Relaxed structures: BaCaCuO3

Films of BaCaCuO3 with (100) faces were cut to different thicknesses. Each has the bulk's composition, and bare surfaces. Indices refer to the conventional cell of the ordered crystal (C2/m). The in-plane lattice was held at the bulk's, and all atoms relaxed.

BaCaCuO3 (C2/m), relaxed in PBEsol:
{"group": "C2/m", "cell": {"a": 12.839, "b": 3.908, "c": 7.087, "beta": 105.54}, "sites": [["Ba", "4i", 0.1445, 0, 0.0769], ["Ca", "4i", 0.148, 0, 0.5685], ["Cu", "4i", 0.0021, 0.5, 0.2855], ["O", "4i", 0.0006, 0, 0.2846], ["O", "4i", 0.1522, 0.5, 0.7985], ["O", "4i", 0.1584, 0.5, 0.3511]]}

BaCaCuO3 (C2/m), relaxed in r2SCAN+D3(BJ)-ATM:
{"group": "C2/m", "cell": {"a": 12.923, "b": 3.91, "c": 7.113, "beta": 105.43}, "sites": [["Ba", "4i", 0.1445, 0, 0.0765], ["Ca", "4i", 0.1483, 0, 0.5684], ["Cu", "4i", 0.0022, 0.5, 0.2864], ["O", "4i", 0.0009, 0, 0.2856], ["O", "4i", 0.1517, 0.5, 0.797], ["O", "4i", 0.1583, 0.5, 0.352]]}

The (100) surface of BaCaCuO3 (C2/m), 6.2 Å film, relaxed in r2SCAN:
12
Lattice="3.9243 0.0002 0 -0.0004 7.1448 0 0 0 16.9176" pbc="T T F"
O 0.001 0.218 6.541
O 0 3.461 6.541
Ba 1.962 5.412 6.494
Ca 1.963 1.84 6.735
Cu 0.001 0.203 8.459
O 1.963 0.204 8.459
Cu 0 3.476 8.459
O 1.963 3.475 8.459
Ca 1.963 1.84 10.183
O 0.001 0.218 10.377
O 0 3.461 10.377
Ba 1.962 5.412 10.424

The (100) surface of BaCaCuO3 (C2/m), 6.2 Å film, relaxed in PBEsol:
12
Lattice="3.9079 0.0001 0 -0.0007 7.0866 0 0 0 16.9176" pbc="T T F"
Ba 1.954 5.368 6.517
O 0.001 0.209 6.55
O 0 3.44 6.55
Ca 1.954 1.824 6.75
Cu 0.001 0.195 8.459
O 1.955 0.194 8.459
Cu 0 3.454 8.459
O 1.954 3.455 8.459
Ca 1.954 1.825 10.168
O 0.001 0.209 10.367
O 0 3.44 10.367
Ba 1.954 5.368 10.401

The (100) surface of BaCaCuO3 (C2/m), 6.2 Å film, relaxed in r2SCAN+D3(BJ)-ATM:
12
Lattice="3.9115 0.0002 0 -0.0004 7.1132 0 0 0 16.9176" pbc="T T F"
O 0.001 0.219 6.54
O 0 3.443 6.54
Ba 1.956 5.388 6.49
Ca 1.956 1.831 6.734
Cu 0.001 0.201 8.459
O 1.956 0.2 8.459
Cu 0 3.462 8.459
O 1.956 3.463 8.459
Ca 1.956 1.831 10.184
O 0.001 0.219 10.378
O 0 3.443 10.378
Ba 1.956 5.388 10.428

The (100) surface of BaCaCuO3 (C2/m), 12.4 Å film, relaxed in r2SCAN:
24
Lattice="3.9243 0.0002 0 -0.0004 7.1448 0 0 0 23.1015" pbc="T T F"
O 0.001 0.214 6.525
O 0.001 3.467 6.495
Ba 1.963 5.41 6.461
Ca 1.963 1.835 6.702
Cu 0.001 0.255 8.445
O 1.963 0.26 8.422
Cu 0.001 3.428 8.404
O 1.963 3.43 8.397
Ba 1.963 5.454 10.232
Ca 1.963 1.81 10.283
O 0.001 3.434 10.318
O 0.001 0.23 10.406
O 1.963 1.716 12.695
Ca 0.001 0.136 12.818
O 1.963 5.657 12.783
Ba 0.001 3.637 12.869
O 0.001 1.686 14.679
Cu 1.963 1.691 14.656
O 0.001 5.661 14.705
Cu 1.963 5.663 14.697
Ca 0.001 0.111 16.4
O 1.963 1.732 16.577
Ba 0.001 3.681 16.641
O 1.963 5.624 16.607

The (100) surface of BaCaCuO3 (C2/m), 12.4 Å film, relaxed in PBEsol:
24
Lattice="3.9079 0.0001 0 -0.0007 7.0866 0 0 0 23.1015" pbc="T T F"
O 0 3.45 6.533
Ba 1.954 5.369 6.516
O 0.001 0.209 6.564
Ca 1.955 1.823 6.744
O 1.955 0.253 8.447
Cu 0.001 3.406 8.433
O 1.954 3.411 8.425
Cu 0.001 0.251 8.474
Ba 1.954 5.41 10.245
Ca 1.955 1.798 10.295
O 0 3.413 10.339
O 0.001 0.223 10.422
O 1.955 1.707 12.68
Ca 0.001 0.132 12.807
O 1.954 5.604 12.763
Ba 0.001 3.607 12.856
Cu 1.955 1.68 14.628
O 0.001 1.677 14.655
O 0 5.606 14.677
Cu 1.954 5.61 14.669
Ca 0.001 0.107 16.358
O 1.955 1.721 16.537
Ba 0.001 3.648 16.586
O 1.954 5.567 16.569

The (100) surface of BaCaCuO3 (C2/m), 12.4 Å film, relaxed in r2SCAN+D3(BJ)-ATM:
24
Lattice="3.9115 0.0002 0 -0.0004 7.1132 0 0 0 23.1015" pbc="T T F"
O 0.001 0.214 6.529
O 0.001 3.447 6.499
Ba 1.956 5.385 6.466
Ca 1.957 1.825 6.705
O 1.957 0.256 8.428
Cu 0.001 3.409 8.409
O 1.956 3.414 8.402
Cu 0.001 0.254 8.451
Ba 1.956 5.427 10.236
Ca 1.957 1.801 10.288
O 0.001 3.415 10.321
O 0.001 0.229 10.41
O 1.957 1.709 12.691
Ca 0.001 0.136 12.814
O 1.956 5.636 12.78
Ba 0.001 3.624 12.866
O 0.001 1.681 14.674
Cu 1.957 1.684 14.651
O 0.001 5.637 14.699
Cu 1.956 5.641 14.693
Ca 0.001 0.112 16.397
O 1.957 1.724 16.572
Ba 0.001 3.665 16.635
O 1.956 5.604 16.602

The (100) surface of BaCaCuO3 (C2/m), 18.6 Å film, relaxed in r2SCAN:
36
Lattice="3.9243 0.0002 0 -0.0006 7.1448 0 0 0 29.2855" pbc="T T F"
Ba 1.963 5.41 6.432
O 0.001 0.215 6.49
O 0.001 3.467 6.468
Ca 1.963 1.836 6.671
Cu 0.001 0.253 8.409
O 1.963 0.256 8.387
Cu 0.001 3.428 8.378
O 1.963 3.429 8.37
Ba 1.963 5.455 10.206
Ca 1.963 1.806 10.252
O 0.001 3.434 10.295
O 0.001 0.228 10.365
O 1.963 1.712 12.658
Ca 0.001 0.127 12.796
Ba 0.001 3.632 12.84
O 1.963 5.652 12.759
O 0.001 1.641 14.625
Cu 1.963 1.642 14.608
O 0.001 5.717 14.66
Cu 1.963 5.716 14.677
Ba 0.001 3.726 16.446
Ca 0.001 0.086 16.49
O 1.963 1.706 16.526
O 1.963 5.646 16.628
O 0.001 7.13 18.92
O 0.001 3.924 18.991
Ca 1.963 5.552 19.034
Ba 1.963 1.903 19.079
Cu 0.001 3.93 20.907
O 1.963 3.929 20.915
Cu 0.001 7.105 20.876
O 1.963 7.102 20.898
Ca 1.963 5.522 22.614
O 0.001 3.891 22.817
O 0.001 7.143 22.796
Ba 1.963 1.948 22.853

The (100) surface of BaCaCuO3 (C2/m), 18.6 Å film, relaxed in PBEsol:
36
Lattice="3.9079 0.0001 0 -0.0007 7.0866 0 0 0 29.2855" pbc="T T F"
O 0.001 3.454 6.537
Ba 1.954 5.372 6.516
O 0.001 0.213 6.559
Ca 1.955 1.828 6.744
O 1.955 0.253 8.442
Cu 0.001 3.411 8.437
O 1.955 3.414 8.428
Cu 0.001 0.252 8.467
Ba 1.954 5.414 10.249
Ca 1.955 1.798 10.294
O 0.001 3.417 10.345
O 0.001 0.225 10.41
O 1.955 1.706 12.67
Ca 0.001 0.127 12.812
O 1.955 5.602 12.769
Ba 0.001 3.604 12.859
O 0.001 1.632 14.628
Cu 1.955 1.631 14.608
O 0.001 5.666 14.657
Cu 1.955 5.667 14.677
Ba 0.001 3.694 16.427
Ca 0.001 0.085 16.474
O 1.955 1.696 16.517
O 1.955 5.592 16.616
O 0.001 3.881 18.94
O 0.001 7.073 18.876
Ba 1.955 1.884 19.037
Ca 1.955 5.5 18.991
Cu 0.001 3.887 20.848
Cu 0.001 7.046 20.818
O 1.955 7.045 20.844
O 1.955 3.884 20.857
Ca 1.955 5.47 22.542
O 0.001 3.844 22.749
O 0.001 7.085 22.726
Ba 1.955 1.926 22.77

The (100) surface of BaCaCuO3 (C2/m), 18.6 Å film, relaxed in r2SCAN+D3(BJ)-ATM:
36
Lattice="3.9115 0.0002 0 -0.0004 7.1132 0 0 0 29.2855" pbc="T T F"
Ba 1.957 5.386 6.444
O 0.001 0.215 6.503
O 0.001 3.448 6.481
Ca 1.957 1.827 6.682
Cu 0.001 0.251 8.423
O 1.957 0.253 8.401
Cu 0.001 3.41 8.391
O 1.957 3.413 8.383
Ba 1.957 5.427 10.216
Ca 1.957 1.798 10.264
O 0.001 3.415 10.306
O 0.001 0.226 10.377
O 1.957 1.704 12.659
Ca 0.001 0.126 12.796
Ba 0.001 3.618 12.845
O 1.957 5.629 12.762
O 0.001 1.633 14.625
Cu 1.957 1.632 14.607
O 0.001 5.692 14.661
Cu 1.957 5.694 14.678
Ba 0.001 3.707 16.441
Ca 0.001 0.086 16.49
O 1.957 1.696 16.523
O 1.957 5.622 16.627
O 0.001 7.099 18.908
O 0.001 3.91 18.98
Ca 1.957 5.528 19.021
Ba 1.957 1.898 19.069
Cu 0.001 3.916 20.894
O 1.957 3.913 20.902
Cu 0.001 7.074 20.862
O 1.957 7.073 20.885
Ca 1.957 5.499 22.603
Ba 1.957 1.94 22.841
O 0.001 3.878 22.804
O 0.001 7.11 22.782
